Relaxed structures: Ca2Au2Ag3

In Ca2Au2Ag3, every Ag atom was replaced by Cu or Cd. Each began in the structure of Ca2Au2Ag3, and the atoms and the lattice relaxed within its symmetry.

Ca2Au2Ag3 (C2/m), relaxed in PBEsol (GPAW):
{"group": "C2/m", "cell": {"a": 10.031, "b": 4.46, "c": 7.026, "beta": 109.88}, "sites": [["Ag", "2a", 0, 0, 0], ["Ag", "4i", 0.1169, 0, 0.4329], ["Au", "4i", 0.1519, 0.5, 0.2062], ["Ca", "4i", 0.1382, 0.5, 0.7669]]}

Ca2Au2Ag3 (C2/m), relaxed in BEEF-vdW (VASP):
{"group": "C2/m", "cell": {"a": 10.253, "b": 4.582, "c": 7.307, "beta": 108.53}, "sites": [["Ag", "2a", 0, 0, 0], ["Ag", "4i", 0.1166, 0, 0.4308], ["Au", "4i", 0.1609, 0.5, 0.2044], ["Ca", "4i", 0.1338, 0.5, 0.7694]]}

Ca2Au2Cu3 (C2/m), relaxed in PBEsol (GPAW):
{"group": "C2/m", "cell": {"a": 9.934, "b": 4.421, "c": 6.374, "beta": 112.48}, "sites": [["Au", "4i", 0.1372, 0.5, 0.2249], ["Ca", "4i", 0.1532, 0.5, 0.7558], ["Cu", "2a", 0, 0, 0], ["Cu", "4i", 0.0985, 0, 0.4236]]}

Ca2Au2Cu3 (C2/m), relaxed in BEEF-vdW (VASP):
{"group": "C2/m", "cell": {"a": 10.193, "b": 4.486, "c": 6.568, "beta": 110.0}, "sites": [["Au", "4i", 0.1467, 0.5, 0.2296], ["Ca", "4i", 0.1471, 0.5, 0.7565], ["Cu", "2a", 0, 0, 0], ["Cu", "4i", 0.0943, 0, 0.417]]}

Ca2Au2Cd3 (C2/m), relaxed in PBEsol (GPAW):
{"group": "C2/m", "cell": {"a": 10.254, "b": 4.492, "c": 7.358, "beta": 110.86}, "sites": [["Au", "4i", 0.1514, 0.5, 0.2061], ["Ca", "4i", 0.1418, 0.5, 0.7794], ["Cd", "2a", 0, 0, 0], ["Cd", "4i", 0.1224, 0, 0.4377]]}

Ca2Au2Cd3 (C2/m), relaxed in BEEF-vdW (VASP):
{"group": "C2/m", "cell": {"a": 10.48, "b": 4.634, "c": 7.682, "beta": 109.53}, "sites": [["Au", "4i", 0.1614, 0.5, 0.2031], ["Ca", "4i", 0.138, 0.5, 0.7828], ["Cd", "2a", 0, 0, 0], ["Cd", "4i", 0.1231, 0, 0.4369]]}

Ca2Au2Cd3 (C2/m), held on the lattice of Ca2Au2Ag3, relaxed in r2SCAN (VASP):
{"group": "C2/m", "cell": {"a": 10.155, "b": 4.476, "c": 7.118, "beta": 109.63}, "sites": [["Au", "4i", 0.1536, 0.5, 0.2065], ["Ca", "4i", 0.1411, 0.5, 0.7778], ["Cd", "2a", 0, 0, 0], ["Cd", "4i", 0.1204, 0, 0.4379]]}

Ca2Au2Cd3 (C2/m), held on the lattice of Ca2Au2Ag3, relaxed in PBEsol (GPAW):
{"group": "C2/m", "cell": {"a": 10.031, "b": 4.46, "c": 7.026, "beta": 109.88}, "sites": [["Au", "4i", 0.1512, 0.5, 0.2053], ["Ca", "4i", 0.1415, 0.5, 0.7752], ["Cd", "2a", 0, 0, 0], ["Cd", "4i", 0.1206, 0, 0.438]]}

Ca2Au2Cd3 (C2/m), held on the lattice of Ca2Au2Ag3, relaxed in BEEF-vdW (VASP):
{"group": "C2/m", "cell": {"a": 10.252, "b": 4.583, "c": 7.307, "beta": 108.54}, "sites": [["Au", "4i", 0.1602, 0.5, 0.203], ["Ca", "4i", 0.1372, 0.5, 0.7774], ["Cd", "2a", 0, 0, 0], ["Cd", "4i", 0.1215, 0, 0.4366]]}
